Crystal record: Ag3Cu7 (R-3m)

The starting structure is a calculated one from the Open Quantum Materials Database.

Method
We optimised the atoms and lattice with plane-wave r2SCAN, keeping the symmetry. For comparison we relaxed it with PBEsol and the machine-learned potential PET-OMAD-S.

Computing times, on virtual CPUs of a shared AMD EPYC server
Method | k-points | One run
r2SCAN | 13×13×13 | 2.6 min on 2 CPUs
PBEsol | 13×13×13 | 1.9 min on 2 CPUs
r2SCAN+SOC | 13×13×13 | 2.1 min on 8 CPUs
PET-OMAD-S | n/a | under 1 s on 1 CPU
One run is the wall time to compute the 10-atom cell from scratch, at fixed geometry with those k-points, plus any analysis of its bands, orbitals and charges, which differs between methods.

The density of states is a broadened average over interpolated bands, and can be 20% or more from the value at the Fermi level itself. The k-mesh alone can make changes of about 3% in the density of states, so its trend here is hardly resolved.

Structure
data_Ag3Cu7
_symmetry_space_group_name_H-M 'R-3m'
_symmetry_Int_Tables_number 166
_cell_length_a 2.694
_cell_length_b 2.694
_cell_length_c 63.878
_cell_angle_alpha 90
_cell_angle_beta 90
_cell_angle_gamma 120
loop_
_atom_site_label
_atom_site_fract_x
_atom_site_fract_y
_atom_site_fract_z
Cu1 0 0 0
Cu2 0 0 0.092
Cu3 0 0 0.3027
Cu4 0 0 0.3947
Ag1 0 0 0.5
Ag2 0 0 0.2062

Properties
Formation energy (eV/atom): r2SCAN gives 0.105, PBEsol gives 0.096, PET-OMAD-S gives 0.089
Bulk modulus (GPa): PBEsol gives 146, PET-OMAD-S gives 139
Density of states within 0.4 eV of E_F (states/eV per atom): r2SCAN gives 0.28, PBEsol gives 0.29
Shear modulus (GPa): PBEsol gives 47, PET-OMAD-S gives 45

The force field EAM disagrees on the shear modulus, giving 29 GPa.

Stability
At 0 K, PBEsol finds no imaginary vibration at the zone centre. In r2SCAN it is unstable against its elements.